Relaxed structures: TiAu

Superlattices of TiAu and TiCd were built with (100) interfaces. Each has n planes of Au and then n of Cd, and n was varied. Each stands free: its atoms and lattice relaxed, so the two kinds of layer share one in-plane lattice. The two pure crystals are given unstrained, in the same structure.

Ti2CdAu (P4mm), 1 + 1 superlattice, relaxed in PBEsol (VASP):
{"group": "P4mm", "cell": {"a": 3.287, "c": 6.337}, "sites": [["Au", "1b", 0.5, 0.5, 0.361], ["Cd", "1a", 0, 0, 0.6241], ["Ti", "1a", 0, 0, 0.13], ["Ti", "1b", 0.5, 0.5, 0.8849]]}

Ti2CdAu (P21/m), 2 + 2 superlattice, relaxed in PBEsol (VASP):
{"group": "P2_1/m", "cell": {"a": 6.256, "b": 3.303, "c": 6.625, "beta": 90.16}, "sites": [["Au", "2e", 0.3633, 0.75, 0.1276], ["Cd", "2e", 0.3711, 0.75, 0.6265], ["Ti", "2e", 0.1164, 0.25, 0.3645], ["Ti", "2e", 0.1312, 0.25, 0.8874]]}

Ti2CdAu (Pmm2), 3 + 3 superlattice, relaxed in PBEsol (VASP):
{"group": "Pmm2", "cell": {"a": 3.245, "b": 10.148, "c": 6.256}, "sites": [["Au", "1b", 0, 0.5, 0.6306], ["Au", "2h", 0.5, 0.3317, 0.3641], ["Cd", "1c", 0.5, 0, 0.3639], ["Cd", "2g", 0, 0.1687, 0.6315], ["Ti", "1b", 0, 0.5, 0.1439], ["Ti", "1c", 0.5, 0, 0.895], ["Ti", "2g", 0, 0.1801, 0.1157], ["Ti", "2h", 0.5, 0.3476, 0.8719]]}

Ti2CdAu (P21/m), 4 + 4 superlattice, relaxed in r2SCAN (VASP):
{"group": "P2_1/m", "cell": {"a": 6.375, "b": 3.265, "c": 13.602, "beta": 90.13}, "sites": [["Au", "2e", 0.3595, 0.75, 0.1849], ["Au", "2e", 0.3658, 0.75, 0.9379], ["Cd", "2e", 0.3636, 0.75, 0.4372], ["Cd", "2e", 0.3732, 0.75, 0.6924], ["Ti", "2e", 0.1049, 0.25, 0.5677], ["Ti", "2e", 0.1167, 0.25, 0.2989], ["Ti", "2e", 0.1288, 0.25, 0.8255], ["Ti", "2e", 0.1381, 0.25, 0.0589]]}

Ti2CdAu (P21/m), 4 + 4 superlattice, relaxed in PBEsol (VASP):
{"group": "P2_1/m", "cell": {"a": 6.27, "b": 3.228, "c": 13.597, "beta": 90.1}, "sites": [["Au", "2e", 0.3601, 0.75, 0.1842], ["Au", "2e", 0.3663, 0.75, 0.9382], ["Cd", "2e", 0.3641, 0.75, 0.4366], ["Cd", "2e", 0.3723, 0.75, 0.693], ["Ti", "2e", 0.1055, 0.25, 0.5674], ["Ti", "2e", 0.1164, 0.25, 0.2992], ["Ti", "2e", 0.1279, 0.25, 0.8252], ["Ti", "2e", 0.1374, 0.25, 0.059]]}

TiCd (P4/nmm), relaxed in r2SCAN (VASP):
{"group": "P4/nmm", "origin": 2, "cell": {"a": 2.893, "c": 8.969}, "sites": [["Cd", "2c", 0.25, 0.25, 0.3668], ["Ti", "2c", 0.25, 0.25, 0.8907]]}
